Computed properties of LaLu2Y3Bi6 (C2/m)

LaLu2Y3Bi6 was built from LaYBi2 (R-3m) by replacing 66.7% of the La by Lu in an ordered pattern.

We optimised the atoms and lattice with plane-wave r2SCAN, keeping the symmetry. For comparison we relaxed it with PBEsol and the machine-learned potential MACE-MPA-0.

Computing times, on virtual CPUs of a shared AMD EPYC server
Method | k-points | One run
r2SCAN | 5×5×5 | 87 s on 2 CPUs
PBEsol | 5×5×5 | 1.8 min on 1 CPU
HSE06 | 5×5×5 | 1.9 min on 12 CPUs
MACE-MPA-0 | n/a | under 1 s on 1 CPU
One run is the wall time to compute the 12-atom cell from scratch, at fixed geometry with those k-points, plus any analysis of its bands, orbitals and charges, which differs between methods.

The density of states is a broadened average over interpolated bands, and can be 20% or more from the value at the Fermi level itself.

The crystal is monoclinic, C2/m (No. 12), with a = 7.764 Å, b = 13.460 Å, c = 7.777 Å, β = 109.5°. Its sites are Y 4h (0, 0.3376, 1/2), 2c (0, 0, 1/2); Lu 4g (0, 0.1682, 0); La 2b (0, 1/2, 0); Bi 8j (0.256, 0.3281, 0.252), 4i (0.238, 0, 0.248).

Formation energy (eV/atom): r2SCAN gives −1.086, PBEsol gives −0.900, MACE-MPA-0 gives −0.871
Volume per atom (Å³): r2SCAN gives 31.91, PBEsol gives 30.67, MACE-MPA-0 gives 32.07
Bulk modulus (GPa): PBEsol gives 58, MACE-MPA-0 gives 52
Density of states within 0.4 eV of E_F (states/eV per atom): r2SCAN gives 0.12, PBEsol gives 0.18
Shear modulus (GPa): PBEsol gives 32, MACE-MPA-0 gives 29
Debye temperature from elasticity (K): PBEsol gives 199, MACE-MPA-0 gives 191

It has no band gap in r2SCAN, and the states at the Fermi level are mainly Bi p and Y d. It has none in HSE06 either.

At 0 K, r2SCAN finds no imaginary vibration at the zone centre. Its r2SCAN energy of mixing from LaYBi2 and LuYBi2 in the R-3m structure is +11 meV/atom.